Crystal record: V2Pt2SSe7 (P3m1)

This crystal was modelled from Ti2Pt2SSe7 (P3m1; itself made from PtSe2 by substitution) by replacing Ti by V.

Method
PBE+D3(BJ): plane-wave DFT (GPAW), gave the structure

Computing times, on virtual CPUs of a shared server
Method | k-points | One run
PBE+D3(BJ) (GPAW) | 10×10×2 | 5.1 min on 8 CPUs
r2SCAN+rVV10 (VASP) | 10×10×2 | not given
One run is the wall time to compute the 12-atom cell from scratch, at fixed geometry with those k-points, plus any analysis of its bands, orbitals and charges, which differs between methods.

A machine-learned potential finds that this structure, once disturbed, distorts and gains at least 9 meV per atom. The density of states is a broadened average over interpolated bands, and can be 20% or more from the value at the Fermi level itself. The formation energy's elemental references include the S8 molecule. The spins were started parallel, and another order may lie lower.

Structure
data_V2Pt2SSe7
_symmetry_space_group_name_H-M 'P3m1'
_symmetry_Int_Tables_number 156
_cell_length_a 3.601
_cell_length_b 3.601
_cell_length_c 21.057
_cell_angle_alpha 90
_cell_angle_beta 90
_cell_angle_gamma 120
loop_
_atom_site_label
_atom_site_fract_x
_atom_site_fract_y
_atom_site_fract_z
S1 0 0 0.9375
V1 0.3333 0.6667 0.995
V2 0.3333 0.6667 0.5002
Se1 0 0 0.1817
Se2 0.6667 0.3333 0.0656
Se3 0 0 0.4319
Se4 0.6667 0.3333 0.3126
Se5 0 0 0.688
Se6 0.6667 0.3333 0.5685
Se7 0.6667 0.3333 0.8187
Pt1 0.3333 0.6667 0.2471
Pt2 0.3333 0.6667 0.7532

Properties
Property | PBE+D3(BJ)
Formation energy (eV/atom) | −0.500
Spin moment per atom (μB) | 0.21
Volume per atom (Å³) | 19.71
Density of states within 0.4 eV of E_F (states/eV per atom) | 0.51

It has no band gap in PBE+D3(BJ), and the states at the Fermi level are mainly V d.